Relaxed structures: CaCuIn4

One point defect at a time was put into CaCuIn4: Cu vacancy; In-on-Cu antisite. The perfect cell has 24 atoms. Its lattice was held, and the atoms relaxed.

CaCuIn4 (P21/m), relaxed in PBEsol:
{"group": "P2_1/m", "cell": {"a": 4.428, "b": 7.35, "c": 8.605, "beta": 104.82}, "sites": [["Ca", "2e", 0.3761, 0.25, 0.7524], ["Cu", "2e", 0.2731, 0.75, 0.546], ["In", "2a", 0, 0, 0], ["In", "2e", 0.4307, 0.75, 0.8629], ["In", "4f", 0.1842, 0.0481, 0.3687]]}

A neutral Cu vacancy in CaCuIn4 (P21/m), 24-atom cell, relaxed in PBEsol:
23
Lattice="-4.4284 -7.3499 0.0217 -4.4284 7.3499 0.0217 2.161 0 -8.3294" pbc="T T T"
In -2.255 -7.322 -8.292
In -2.255 -3.703 -8.292
In -0.056 1.837 -7.139
In -4.456 1.837 -6.904
Ca -4.465 -1.833 -6.265
Ca -0.037 -1.842 -6.287
In -2.239 -4.053 -5.229
In -6.668 0.378 -5.207
In -2.251 0.375 -5.24
In -2.251 3.3 -5.24
Cu -0.025 1.837 -4.475
Cu -6.671 -1.839 -3.777
Cu -2.242 -1.836 -3.798
In -4.453 -0.217 -3.159
In -4.453 3.892 -3.159
In -4.447 -3.251 -3.057
In -0.018 -0.424 -3.079
Ca -6.723 1.837 -1.961
Ca -2.161 1.837 -2.026
In -2.226 -1.834 -1.161
In -6.654 -1.841 -1.14
In -4.444 0.027 -0.011
In -4.444 3.648 -0.011

A neutral Cu vacancy in CaCuIn4 (P21/m), 24-atom cell, relaxed in r2SCAN:
23
Lattice="-4.4625 -7.4311 0.0211 -4.4625 7.4311 0.0211 2.1763 0 -8.3793" pbc="T T T"
In -2.278 -7.393 -8.347
In -2.278 -3.753 -8.347
In -0.058 1.858 -7.181
In -4.489 1.858 -6.956
Ca -4.5 -1.857 -6.307
Ca -0.038 -1.859 -6.328
In -2.249 -4.103 -5.257
In -2.276 0.385 -5.264
In -2.276 3.331 -5.264
In -6.712 0.388 -5.235
Cu -0.024 1.858 -4.51
Cu -6.723 -1.858 -3.801
Cu -2.26 -1.857 -3.822
In -4.488 -0.259 -3.17
In -4.488 3.974 -3.17
In -4.482 -3.296 -3.084
In -0.02 -0.42 -3.105
Ca -6.758 1.858 -1.979
Ca -2.197 1.858 -2.044
In -2.244 -1.862 -1.169
In -6.706 -1.854 -1.148
In -4.474 0.03 -0.005
In -4.474 3.686 -0.005

A neutral In-on-Cu antisite in CaCuIn4 (P21/m), 24-atom cell, relaxed in PBEsol:
24
Lattice="-4.4284 -7.3499 0.0217 -4.4284 7.3499 0.0217 2.161 0 -8.3294" pbc="T T T"
In -2.238 0.01 -8.286
In -2.238 3.665 -8.286
In -4.497 1.837 -7.402
In -0.046 1.837 -7.209
Ca -0.044 -2.056 -6.253
Ca -4.472 -1.619 -6.231
In -2.452 -3.941 -5.299
In -6.881 0.266 -5.277
In -2.051 0.256 -5.273
In -2.051 3.419 -5.273
In -4.452 1.837 -4.591
Cu -0.035 1.837 -4.532
Cu -2.226 -1.86 -3.707
Cu -6.655 -1.815 -3.685
In -4.455 -3.364 -2.996
In -0.026 -0.311 -3.018
In -4.422 -0.464 -2.916
In -4.422 4.139 -2.916
Ca -6.642 1.837 -2.131
Ca -2.233 1.837 -2.048
In -2.222 -1.859 -1.073
In -6.651 -1.816 -1.052
In -4.47 -3.668 0.011
In -0.042 -0.007 -0.01

A neutral In-on-Cu antisite in CaCuIn4 (P21/m), 24-atom cell, relaxed in r2SCAN:
24
Lattice="-4.4625 -7.4311 0.0211 -4.4625 7.4311 0.0211 2.1763 0 -8.3793" pbc="T T T"
In -2.261 0.019 -8.335
In -2.261 3.697 -8.335
In -4.537 1.858 -7.448
In -0.046 1.858 -7.247
Ca -0.044 -2.083 -6.297
Ca -4.507 -1.632 -6.276
In -2.475 -3.989 -5.323
In -6.937 0.274 -5.302
In -2.062 0.264 -5.297
In -2.062 3.452 -5.297
In -4.484 1.858 -4.62
Cu -0.035 1.858 -4.556
Cu -2.245 -1.88 -3.733
Cu -6.708 -1.836 -3.712
In -4.488 -3.393 -3.022
In -0.026 -0.323 -3.043
In -4.46 -0.473 -2.935
In -4.46 4.188 -2.935
Ca -6.697 1.858 -2.143
Ca -2.247 1.858 -2.057
In -2.24 -1.868 -1.086
In -6.703 -1.848 -1.065
In -4.501 -3.71 0.01
In -0.038 -0.006 -0.011
